Relaxed structures: Hf3Zr3Al2N2

One point defect at a time was put into Hf3Zr3Al2N2: Hf-on-Zr antisite (14-fold site); Al-on-Hf antisite (14-fold site). The perfect cell has 30 atoms. Its lattice was held, and the atoms relaxed.

A neutral Hf-on-Zr antisite (14-fold site) in Hf3Zr3Al2N2 (Amm2), 30-atom cell, relaxed in PBEsol (VASP):
{"group": "Amm2", "cell": {"a": 8.879, "b": 9.932, "c": 11.369}, "sites": [["Al", "2a", 0, 0, 0.2543], ["Al", "2b", 0.5, 0, 0.7486], ["Al", "4d", 0, 0.1669, 0.7543], ["Al", "4e", 0.5, 0.1645, 0.2487], ["Hf", "2a", 0, 0, 0.9571], ["Hf", "2b", 0.5, 0, 0.0409], ["Hf", "4c", 0.2898, 0, 0.3741], ["Hf", "4d", 0, 0.167, 0.4571], ["Hf", "8f", 0.2906, 0.1668, 0.8733], ["N", "4c", 0.2512, 0, 0.9973], ["N", "8f", 0.2487, 0.1667, 0.4974], ["Zr", "4c", 0.2075, 0, 0.6282], ["Zr", "4e", 0.5, 0.1682, 0.543], ["Zr", "8f", 0.2078, 0.1664, 0.1278]]}

A neutral Al-on-Hf antisite (14-fold site) in Hf3Zr3Al2N2 (Amm2), 30-atom cell, relaxed in PBEsol (VASP):
{"group": "Amm2", "cell": {"a": 8.879, "b": 9.932, "c": 11.369}, "sites": [["Al", "2a", 0, 0, 0.2584], ["Al", "2a", 0, 0, 0.9747], ["Al", "2b", 0.5, 0, 0.7468], ["Al", "4d", 0, 0.1508, 0.7566], ["Al", "4e", 0.5, 0.1731, 0.2497], ["Hf", "4c", 0.291, 0, 0.3701], ["Hf", "4d", 0, 0.1709, 0.4532], ["Hf", "8f", 0.288, 0.1625, 0.8745], ["N", "4c", 0.2505, 0, 0.9995], ["N", "8f", 0.2479, 0.169, 0.4948], ["Zr", "2b", 0.5, 0, 0.0477], ["Zr", "4c", 0.2091, 0, 0.6207], ["Zr", "4e", 0.5, 0.1687, 0.5393], ["Zr", "8f", 0.2039, 0.1672, 0.1294]]}
